Crystal record: TiMnSi (Pnma)

The starting structure is that of HfPtSi (Pnma), with Pt replaced by Mn, and Hf replaced by Ti.

Method
VASP relaxed the atoms and the lattice in PBE, with PBE PAW potentials (Si, Ti_pv, Mn_pv), a 520 eV cutoff, Gaussian smearing of 0.1 eV and 4×8×4 k-points along the computed cell's own vectors. The spins are collinear and spin–orbit coupling is left out, so no moment has an orbital part. An atom's moment is the part within a sphere round it, so the atoms' moments needn't add up to the cell's. In a test, such moments on V to Ni lay typically 0.2 to 0.4 μB from measured ordered moments. In a test, a search of spin orders like the one below ended with antiparallel spins for three in four known antiferromagnets, and with parallel ones for seven in eight ferromagnets.

Computing times, on virtual CPUs of a shared Intel Xeon server
Method | k-points | Work | Runs | Total CPU time
PBE (VASP) | 4×8×4 | 1 cell of 12 atoms, relaxed | 7 | 3.6 h
A total includes any relaxation, mostly from another method's geometry, and further runs for band edges, spin states, other properties or references, whose cells and meshes can differ.

The PBE formation energy is against the pure elements, each relaxed by the same method, and has no fitted corrections. In a test on known compounds, such values lay typically 0.05 eV per atom from measured enthalpies, and over 0.18 in one case of ten. It doesn't show whether the crystal is stable against other compounds.

Results
Property | Method and value
Net spin moment of the 12-atom cell | PBE gives 5.58 μB
Formation energy | PBE gives −0.645 eV/atom
Volume | PBE gives 13.57 Å³ per atom

In PBE the state given has parallel spins, and no gap or one of under 0.1 eV. Its spins started with sizes of 4 μB on Mn. The crystal was first relaxed from a start with parallel spins, and two other patterns of signs were then tried at that geometry. The first state is the one given. The nearest other had antiparallel spins that cancel, and lay 14 meV per atom of Mn above it. An order that wasn't tried may lie lower. The relaxation kept the symmetry of the atoms and their starting spins. Any distortions of under 0.02 Å were then averaged out.

Structure
The crystal is orthorhombic, Pnma (No. 62), with a = 6.384 Å, b = 3.408 Å, c = 7.485 Å. These and the sites are of the conventional cell, and the computed one has 12 atoms.

Element | Site | Position | Spin moment in PBE (μB)
Si | 4c | 0.2625, 1/4, 0.1287 | −0.04
Ti | 4c | 0.0363, 1/4, 0.8252 | −0.17
Mn | 4c | 0.1362, 1/4, 0.4330 | 1.63